Computed properties of MnFePd (Cm)

This crystal was built from MnFeNi (P3m1; itself made from Fe by substitution) by replacing Ni by Pd.

We optimised the atoms and lattice with plane-wave PBE in VASP, keeping the symmetry.

Computing times, on virtual CPUs of a shared server
Method | k-points | One run
PBE (VASP) | 16×9×7 | 3.2 min on 16 CPUs
One run is the wall time to compute the 6-atom cell from scratch, at fixed geometry with those k-points, plus any analysis of its bands, orbitals and charges, which differs between methods.

The density of states is a broadened average over interpolated bands, and can be 20% or more from the value at the Fermi level itself. The formation energy's elemental references include antiferromagnetic fcc Mn. Bulk MnFePd was computed with one antiparallel order, which can lower its symmetry. At its relaxed geometry under PBE, the parallel order ends about 95 meV per magnetic atom higher, and no other order was tried.

The crystal is monoclinic (Cm). Its 6-atom cell in extended XYZ format, in Å:
6
Lattice="2.6749 0 0 0 -0.0833 4.6547 0 -6.3428 0.0248" pbc="T T T"
Mn 1.337 -2.034 0.758
Mn 0 -2.076 3.086
Fe 0 -0.088 0.023
Fe 1.337 -0.13 2.351
Pd 0 -4.262 1.571
Pd 1.337 -4.303 3.898

The machine-learned potential PET-OMat-S relaxes the crystal into a higher symmetry, or very nearly so. In PBE it is unstable against its elements.

Property | PBE
Formation energy (eV/atom) | 0.076
Volume per atom (Å³) | 13.16
Density of states within 0.4 eV of E_F (states/eV per atom) | 1.24

It has no band gap in PBE, and the states at the Fermi level are mainly Fe d and Mn d.